Relaxed structures: Nb2WMoS8

A uniaxial stress strained Nb2WMoS8 along [11-20]. Positive strain is tensile. The atoms and the rest of the lattice relaxed, so that the only stress is the imposed one.

Nb2WMoS8 (P-6m2), -0.5% uniaxial strain along [11-20], relaxed in rev-vdW-DF2 (VASP):
{"group": "Amm2", "cell": {"a": 24.431, "b": 3.228, "c": 5.627}, "sites": [["Mo", "2a", 0, 0, 0.0001], ["Nb", "4c", 0.2496, 0, 0.6667], ["S", "4c", 0.0632, 0, 0.6671], ["S", "4c", 0.1843, 0, 0.9995], ["S", "4c", 0.3149, 0, 0.9995], ["S", "4c", 0.4365, 0, 0.6671], ["W", "2b", 0.5, 0, 0.0001]]}

Nb2WMoS8 (P-6m2), +0.5% uniaxial strain along [11-20], relaxed in rev-vdW-DF2 (VASP):
{"group": "Amm2", "cell": {"a": 24.414, "b": 3.26, "c": 5.61}, "sites": [["Mo", "2a", 0, 0, 0.0001], ["Nb", "4c", 0.2496, 0, 0.3333], ["S", "4c", 0.0631, 0, 0.3338], ["S", "4c", 0.1844, 0, 0.9994], ["S", "4c", 0.3148, 0, 0.9994], ["S", "4c", 0.4366, 0, 0.3339], ["W", "2b", 0.5, 0, 0.0002]]}

Nb2WMoS8 (P-6m2), +1% uniaxial strain along [11-20], relaxed in rev-vdW-DF2 (VASP):
{"group": "Amm2", "cell": {"a": 24.402, "b": 3.277, "c": 5.602}, "sites": [["Mo", "2a", 0, 0, 0.0003], ["Nb", "4c", 0.2496, 0, 0.3333], ["S", "4c", 0.063, 0, 0.3344], ["S", "4c", 0.1845, 0, 0.9988], ["S", "4c", 0.3148, 0, 0.9988], ["S", "4c", 0.4367, 0, 0.3344], ["W", "2b", 0.5, 0, 0.0003]]}

Nb2WMoS8 (P-6m2), +1% uniaxial strain along [11-20], other dimensions held, relaxed in rev-vdW-DF2 (VASP):
{"group": "Amm2", "cell": {"a": 24.417, "b": 3.277, "c": 5.619}, "sites": [["Mo", "2a", 0, 0, 0.0002], ["Nb", "4c", 0.2496, 0, 0.3334], ["S", "4c", 0.0629, 0, 0.334], ["S", "4c", 0.1846, 0, 0.9992], ["S", "4c", 0.3147, 0, 0.9992], ["S", "4c", 0.4368, 0, 0.3341], ["W", "2b", 0.5, 0, 0.0002]]}
